Relaxed structures: Hf3CN2

Films of Hf3CN2 with (001) faces were cut to different thicknesses. Each has the bulk's composition, and bare surfaces. Indices refer to the conventional cell of the ordered crystal (Immm). On the cubic axes of the simpler crystal in which C and N aren't told apart, (001) is of the type {110}. The in-plane lattice was held at the bulk's, and all atoms relaxed.

Hf3CN2 (Immm), relaxed in r2SCAN:
{"group": "Immm", "cell": {"a": 3.229, "b": 4.556, "c": 9.703}, "sites": [["C", "2d", 0, 0.5, 0], ["Hf", "2a", 0, 0, 0], ["Hf", "4i", 0, 0, 0.3368], ["N", "4j", 0, 0.5, 0.3339]]}

The (001) surface of Hf3CN2 (Immm), 4.8 Å film, relaxed in r2SCAN:
6
Lattice="4.5561 0.0004 0 -0.0003 3.2299 0 0 0 16.2005" pbc="T T F"
Hf 0 0 6.593
N 2.278 0 6.56
C 0 1.615 8.1
Hf 2.278 1.615 8.1
Hf 0 0 9.608
N 2.278 0 9.64

The (001) surface of Hf3CN2 (Immm), 4.8 Å film, relaxed in PBEsol:
6
Lattice="4.532 0.0004 0 -0.0003 3.2115 0 0 0 16.2005" pbc="T T F"
Hf 0 0 6.599
N 2.266 0 6.558
C 0 1.606 8.1
Hf 2.266 1.606 8.1
Hf 0 0 9.602
N 2.266 0 9.643

The (001) surface of Hf3CN2 (Immm), 9.6 Å film, relaxed in r2SCAN:
12
Lattice="4.5561 0.0004 0 -0.0003 3.2299 0 0 0 21.0208" pbc="T T F"
Hf 0 0 6.544
N 2.278 0 6.59
Hf 2.278 1.615 7.998
C 0 1.615 8.051
Hf 0 0 9.672
N 2.278 0 9.706
N 0 1.615 11.315
Hf 2.278 1.615 11.349
Hf 0 0 13.023
C 2.278 0 12.97
N 0 1.615 14.431
Hf 2.278 1.615 14.477

The (001) surface of Hf3CN2 (Immm), 9.6 Å film, relaxed in PBEsol:
12
Lattice="4.532 0.0004 0 -0.0003 3.2115 0 0 0 21.0208" pbc="T T F"
Hf 0 0 6.589
N 2.266 0 6.6
Hf 2.266 1.606 8.033
C 0 1.606 8.061
Hf 0 0 9.694
N 2.266 0 9.713
N 0 1.606 11.308
Hf 2.266 1.606 11.327
Hf 0 0 12.988
C 2.266 0 12.959
N 0 1.606 14.421
Hf 2.266 1.606 14.432

The (001) surface of Hf3CN2 (Immm), 14.5 Å film, relaxed in r2SCAN:
18
Lattice="4.5561 0.0004 0 -0.0003 3.2299 0 0 0 25.8412" pbc="T T F"
Hf 0 0 6.552
N 2.278 0 6.577
C 0 1.615 8.031
Hf 2.278 1.615 7.979
Hf 0 0 9.663
N 2.278 0 9.7
N 0 1.615 11.318
Hf 2.278 1.615 11.326
Hf 0 0 12.921
C 2.278 0 12.921
N 0 1.615 14.523
Hf 2.278 1.615 14.516
N 2.278 0 16.141
Hf 0 0 16.178
C 0 1.615 17.81
Hf 2.278 1.615 17.862
Hf 0 0 19.289
N 2.278 0 19.264

The (001) surface of Hf3CN2 (Immm), 14.5 Å film, relaxed in PBEsol:
18
Lattice="4.532 0.0004 0 -0.0003 3.2115 0 0 0 25.8412" pbc="T T F"
Hf 0 0 6.601
N 2.266 0 6.6
Hf 2.266 1.606 8.023
C 0 1.606 8.062
Hf 0 0 9.692
N 2.266 0 9.716
N 0 1.606 11.327
Hf 2.266 1.606 11.329
Hf 0 0 12.921
C 2.266 0 12.921
N 0 1.606 14.514
Hf 2.266 1.606 14.512
Hf 0 0 16.149
N 2.266 0 16.125
C 0 1.606 17.779
Hf 2.266 1.606 17.818
Hf 0 0 19.24
N 2.266 0 19.241

The (001) surface of Hf3CN2 (Immm), 19.3 Å film, relaxed in r2SCAN:
24
Lattice="4.5561 0.0004 0 -0.0003 3.2299 0 0 0 30.6615" pbc="T T F"
Hf 0 0 6.544
N 2.278 0 6.557
C 0 1.615 8.017
Hf 2.278 1.615 7.964
Hf 0 0 9.647
N 2.278 0 9.69
N 0 1.615 11.302
Hf 2.278 1.615 11.315
Hf 0 0 12.903
C 2.278 0 12.903
N 0 1.615 14.514
Hf 2.278 1.615 14.496
N 2.278 0 16.147
Hf 0 0 16.166
C 0 1.615 17.759
Hf 2.278 1.615 17.758
Hf 0 0 19.347
N 2.278 0 19.36
N 0 1.615 20.971
Hf 2.278 1.615 21.014
C 2.278 0 22.644
Hf 0 0 22.698
N 0 1.615 24.104
Hf 2.278 1.615 24.117

The (001) surface of Hf3CN2 (Immm), 19.3 Å film, relaxed in PBEsol:
24
Lattice="4.532 0.0004 0 -0.0003 3.2115 0 0 0 30.6615" pbc="T T F"
Hf 0 0 6.607
N 2.266 0 6.597
Hf 2.266 1.606 8.024
C 0 1.606 8.064
Hf 0 0 9.692
N 2.266 0 9.721
N 0 1.606 11.327
Hf 2.266 1.606 11.333
Hf 0 0 12.918
C 2.266 0 12.919
N 0 1.606 14.518
Hf 2.266 1.606 14.509
N 2.266 0 16.144
Hf 0 0 16.153
C 0 1.606 17.743
Hf 2.266 1.606 17.743
Hf 0 0 19.328
N 2.266 0 19.334
N 0 1.606 20.94
Hf 2.266 1.606 20.97
Hf 0 0 22.638
C 2.266 0 22.598
N 0 1.606 24.064
Hf 2.266 1.606 24.055
